Computed properties of As6WO12 (R-3)

This crystal was modelled from Bi6WO12 (R-3) by replacing Bi by As.

How was it computed?
Structure relaxed by HSE06 in the program VASP. Relaxed separately: r2SCAN (VASP) and the machine-learned potential PET-OMat-S.

Computing times, on virtual CPUs of a shared Intel Xeon server
Method | k-points | One run
HSE06 (VASP) | 2×2×2 | 5.1 min on 8 CPUs
r2SCAN (VASP) | 4×4×4 | 4 min on 2 CPUs
PET-OMat-S | n/a | under 1 s on 1 CPU
One run is the wall time to compute the 19-atom cell from scratch, at fixed geometry with those k-points, plus any analysis of its bands, orbitals and charges, which differs between methods. Semilocal runs correct the energies, forces and stresses of HSE06 (VASP) for a coarse k-mesh, and a single run's time leaves them out.

Spin-orbit coupling is left out of the properties listed below, though the crystal holds W. The HSE06 k-mesh is coarse, which can put its gap about 0.1 eV off.

Where are the atoms?
The crystal is trigonal (R-3). Its primitive cell in POSCAR format:
As6WO12
1.0
5.4277 3.1337 3.1278
-5.4277 3.1337 3.1278
0 -6.2674 3.1278
O W As
12 1 6
Direct
0.0837 0.2755 0.9956
0.9163 0.7245 0.0044
0.2755 0.9956 0.0837
0.7245 0.0044 0.9163
0.9956 0.0837 0.2755
0.0044 0.9163 0.7245
0.6155 0.8086 0.522
0.3845 0.1914 0.478
0.8086 0.522 0.6155
0.1914 0.478 0.3845
0.522 0.6155 0.8086
0.478 0.3845 0.1914
0 0 0
0.2676 0.4951 0.1573
0.7324 0.5049 0.8427
0.4951 0.1573 0.2676
0.5049 0.8427 0.7324
0.1573 0.2676 0.4951
0.8427 0.7324 0.5049

As has 3 O at 1.79 to 1.80 Å; W has 6 O at 1.91 Å.

What does the calculation predict?
Property | HSE06 | r2SCAN | PET-OMat-S
Band gap (eV) | 3.81 | 2.78 | n/a
Formation energy (eV/atom) | −1.423 | −1.513 | n/a
Volume per atom (Å³) | 16.80 | 15.29 | 17.80
Bulk modulus (GPa) | n/a | n/a | 4
Harmonic-mean hole mass (m_e) | n/a | 1.28 | n/a

In HSE06 the gap is direct; the valence edge is mainly O p; the conduction edge is mainly W d.

What is known of its stability?
At 0 K, PET-OMat-S finds no imaginary vibration at the zone centre.